Relaxed structures: WMo3Se5Te3

In WMo3Se5Te3, one Te atom in 6 (next to 2 Mo and 1 W) was replaced by As or I. All runs used one cell of 24 atoms, in which the atoms and the lattice relaxed.

WMo3Se5Te3 (P1), relaxed in r2SCAN+D3(BJ):
24
Lattice="-1.2187 -3.3858 5.734 1.2174 -3.3878 -5.7355 13.7758 1.6961 -0.0692" pbc="T T T"
Mo 11.392 -1.692 -4.582
Se 2.524 -3.386 -3.46
Te 9.171 -1.691 -3.047
Se 5.733 -3.387 -2.786
Se 12.568 -1.692 -2.329
W 10.794 -3.385 -1.692
W 10.794 0.002 -1.691
Mo 3.728 -3.387 -1.236
Te 1.7 -5.082 -0.636
Te 1.701 -1.695 -0.636
Te 8.547 -3.384 -0.18
Te 8.548 0.003 -0.179
Se 5.076 -5.081 0.085
Se 5.077 -1.694 0.086
Se 11.964 -3.385 0.549
Se 11.965 0.002 0.549
Mo 10.174 -1.691 1.153
Mo 3.102 -5.078 1.686
Mo 3.103 -1.692 1.686
Se 1.306 -3.385 2.274
Te 7.953 -1.69 2.687
Se 4.515 -3.386 2.948
Se 11.35 -1.691 3.406
Mo 2.51 -3.386 4.499

WMo3Se5Te3 (started in P1), relaxed in rVV10 (doubtful: it relaxed to a cell whose proportions differ from the given one's by over 8%):
{"group": "Cm", "cell": {"a": 27.797, "b": 3.446, "c": 5.964, "beta": 102.37}, "sites": [["Mo", "2a", 0.1214, 0, 0.7902], ["Mo", "2a", 0.374, 0.5, 0.212], ["Mo", "2a", 0.3742, 0, 0.7025], ["Se", "2a", 0.0604, 0.5, 0.893], ["Se", "2a", 0.0607, 0, 0.3954], ["Se", "2a", 0.3126, 0.5, 0.4805], ["Se", "2a", 0.3143, 0, 0.9797], ["Se", "2a", 0.4356, 0.5, 0.6019], ["Te", "2a", 0.1908, 0, 0.5246], ["Te", "2a", 0.1914, 0.5, 0.0246], ["Te", "2a", 0.4437, 0, 0.1097], ["W", "2a", 0.1208, 0.5, 0.2858]]}

As substituting for Te (next to 2 Mo and 1 W) in WMo3Se5Te3 (P1), 1 in 6, relaxed in r2SCAN+D3(BJ):
24
Lattice="-1.2262 -3.3758 5.7038 1.2262 -3.3759 -5.7038 13.7128 1.6878 -0.1014" pbc="T T T"
Mo 11.342 -1.653 -4.65
Se 2.522 -3.376 -3.469
Te 9.132 -1.693 -3.045
Se 5.737 -3.376 -2.779
Se 12.459 -1.688 -2.342
W 10.698 -3.375 -1.588
W 10.711 0 -1.637
Mo 3.722 -3.376 -1.248
Te 1.692 -5.066 -0.663
Te 1.69 -1.687 -0.662
As 8.609 -3.376 -0.181
Te 8.435 0 -0.197
Se 5.078 -5.059 0.069
Se 5.079 -1.694 0.069
Se 11.921 0 0.549
Se 11.97 -3.375 0.563
Mo 10.116 -1.722 1.054
Mo 3.097 -5.066 1.655
Mo 3.098 -1.686 1.655
Se 1.299 -3.376 2.236
Te 7.906 -1.682 2.659
Se 4.507 -3.376 2.916
Se 11.232 -1.687 3.361
Mo 2.501 -3.377 4.459

As substituting for Te (next to 2 Mo and 1 W) in WMo3Se5Te3 (P1), 1 in 6, relaxed in rVV10 (doubtful: it relaxed to a cell whose proportions differ from the given one's by over 8%):
24
Lattice="-1.2474 -3.4337 5.8012 1.2474 -3.4338 -5.8013 13.8389 1.717 -0.127" pbc="T T T"
Mo 11.456 -1.68 -4.747
Se 2.535 -3.434 -3.536
Te 9.209 -1.721 -3.114
Se 5.809 -3.434 -2.832
Se 12.594 -1.718 -2.4
W 10.816 0 -1.68
W 10.8 -3.434 -1.631
Mo 3.757 -3.433 -1.277
Te 1.692 -5.152 -0.682
Te 1.69 -1.716 -0.681
As 8.667 -3.434 -0.201
Te 8.499 0 -0.218
Se 5.139 -5.145 0.063
Se 5.139 -1.723 0.063
Se 12.047 0 0.544
Se 12.097 -3.434 0.558
Mo 10.208 -1.754 1.054
Mo 3.121 -5.153 1.676
Mo 3.122 -1.714 1.676
Se 1.29 -3.434 2.267
Te 7.961 -1.712 2.687
Se 4.557 -3.434 2.959
Se 11.347 -1.715 3.401
Mo 2.515 -3.434 4.528

I substituting for Te (next to 2 Mo and 1 W) in WMo3Se5Te3 (P1), 1 in 6, relaxed in r2SCAN+D3(BJ):
24
Lattice="-1.2245 -3.3806 5.7204 1.2239 -3.3821 -5.7214 13.8241 1.6918 -0.0731" pbc="T T T"
Mo 11.453 -1.566 -4.629
Se 2.541 -3.381 -3.47
Te 9.241 -1.702 -3.027
Se 5.75 -3.38 -2.797
Se 12.58 -1.722 -2.329
W 10.848 -0.001 -1.667
W 10.809 -3.373 -1.525
Mo 3.746 -3.378 -1.247
Te 1.715 -5.07 -0.658
Te 1.707 -1.69 -0.654
I 8.38 -3.389 -0.214
Te 8.605 0 -0.156
Se 5.089 -5.075 0.074
Se 5.09 -1.686 0.075
Se 12.159 -3.388 0.602
Se 11.964 0 0.594
Mo 10.236 -1.824 1.077
Mo 3.111 -5.067 1.667
Mo 3.114 -1.693 1.667
Se 1.313 -3.378 2.249
Te 8.027 -1.672 2.69
Se 4.534 -3.38 2.931
Se 11.351 -1.654 3.387
Mo 2.519 -3.381 4.469

I substituting for Te (next to 2 Mo and 1 W) in WMo3Se5Te3 (P1), 1 in 6, relaxed in rVV10 (doubtful: it relaxed to a cell whose proportions differ from the given one's by over 8%):
24
Lattice="-1.2467 -3.4388 5.817 1.2462 -3.4391 -5.8172 13.972 1.7204 -0.0966" pbc="T T T"
Mo 11.588 -1.581 -4.734
Se 2.558 -3.439 -3.538
Te 9.341 -1.733 -3.092
Se 5.828 -3.438 -2.853
Se 12.729 -1.754 -2.384
W 10.972 -0.001 -1.703
W 10.926 -3.435 -1.547
Mo 3.788 -3.436 -1.277
Te 1.721 -5.157 -0.68
Te 1.71 -1.719 -0.676
I 8.436 -3.442 -0.234
Te 8.686 0 -0.173
Se 5.154 -5.163 0.068
Se 5.155 -1.714 0.069
Se 12.319 -3.442 0.607
Se 12.106 0 0.595
Mo 10.345 -1.861 1.077
Mo 3.14 -5.153 1.687
Mo 3.143 -1.723 1.687
Se 1.308 -3.437 2.277
Te 8.099 -1.702 2.724
Se 4.591 -3.439 2.972
Se 11.48 -1.683 3.432
Mo 2.538 -3.44 4.535
